Relaxed structures: In8Se

Films of In8Se were cut with (100) or (110) faces. Each has the bulk's composition, and bare surfaces. The in-plane lattice was held at the bulk's, and all atoms relaxed.

In8Se (I4/mmm), relaxed in PBEsol:
{"group": "I4/mmm", "cell": {"a": 11.282, "c": 3.594}, "sites": [["In", "8h", 0.1562, 0.1562, 0.5], ["In", "8i", 0, 0.3337, 0], ["Se", "2a", 0, 0, 0]]}

The (100) surface of In8Se (I4/mmm), 11.3 Å film, relaxed in r2SCAN:
18
Lattice="11.5339 0 0 0 3.5816 0 0 0 22.4505" pbc="T T F"
In 4.154 0 6.496
In 7.38 0 6.496
In 0 0 6.993
Se 5.767 1.791 8.232
In 2.185 1.791 8.528
In 9.349 1.791 8.528
In 0 0 10.19
In 4.049 0 10.299
In 7.485 0 10.299
In 1.718 1.791 12.151
In 9.816 1.791 12.151
In 5.767 1.791 12.26
In 3.582 0 13.922
In 7.952 0 13.922
Se 0 0 14.219
In 5.767 1.791 15.458
In 1.613 1.791 15.954
In 9.921 1.791 15.954

The (100) surface of In8Se (I4/mmm), 11.3 Å film, relaxed in PBEsol:
18
Lattice="11.2829 0 0 0 3.5944 0 0 0 22.4505" pbc="T T F"
In 4.108 0 6.659
In 7.175 0 6.659
In 0 0 6.887
In 2.115 1.797 8.415
In 9.168 1.797 8.415
Se 5.641 1.797 8.534
In 0 0 10.155
In 3.882 0 10.333
In 7.401 0 10.333
In 1.759 1.797 12.118
In 9.524 1.797 12.118
In 5.641 1.797 12.295
Se 0 0 13.917
In 3.527 0 14.035
In 7.756 0 14.035
In 5.641 1.797 15.564
In 1.534 1.797 15.792
In 9.749 1.797 15.792

The (110) surface of In8Se (I4/mmm), 16.0 Å film, relaxed in r2SCAN:
18
Lattice="8.35 0.0149 0 -0.7744 3.4969 0 0 0 26.3727" pbc="T T F"
In 0 0 6.512
In 5.289 1.171 6.625
In 2.287 2.341 6.625
Se -0.387 1.748 8.881
In 2.363 0.523 9.284
In 5.213 2.989 9.284
In 0 0 11.735
In 5.317 1.177 11.888
In 2.259 2.334 11.888
In 2.646 0.586 14.484
In 4.93 2.926 14.484
In -0.387 1.748 14.637
In 5.6 1.24 17.089
In 1.976 2.272 17.089
Se 0 0 17.491
In 2.674 0.592 19.748
In 4.902 2.92 19.748
In -0.387 1.748 19.861

The (110) surface of In8Se (I4/mmm), 16.0 Å film, relaxed in PBEsol:
18
Lattice="8.1781 -0.0297 0 -0.7772 3.5094 0 0 0 26.3727" pbc="T T F"
In 0 0 6.658
In 5.186 1.149 6.671
In 2.215 2.331 6.671
Se -0.389 1.755 8.994
In 2.432 0.539 9.312
In 4.969 2.941 9.312
In 0 0 11.651
In 5.207 1.153 11.904
In 2.194 2.327 11.904
In 2.582 0.572 14.469
In 4.818 2.908 14.469
In -0.389 1.755 14.722
In 5.357 1.186 17.061
In 2.044 2.293 17.061
Se 0 0 17.378
In 2.603 0.576 19.701
In -0.389 1.755 19.714
In 4.798 2.903 19.701
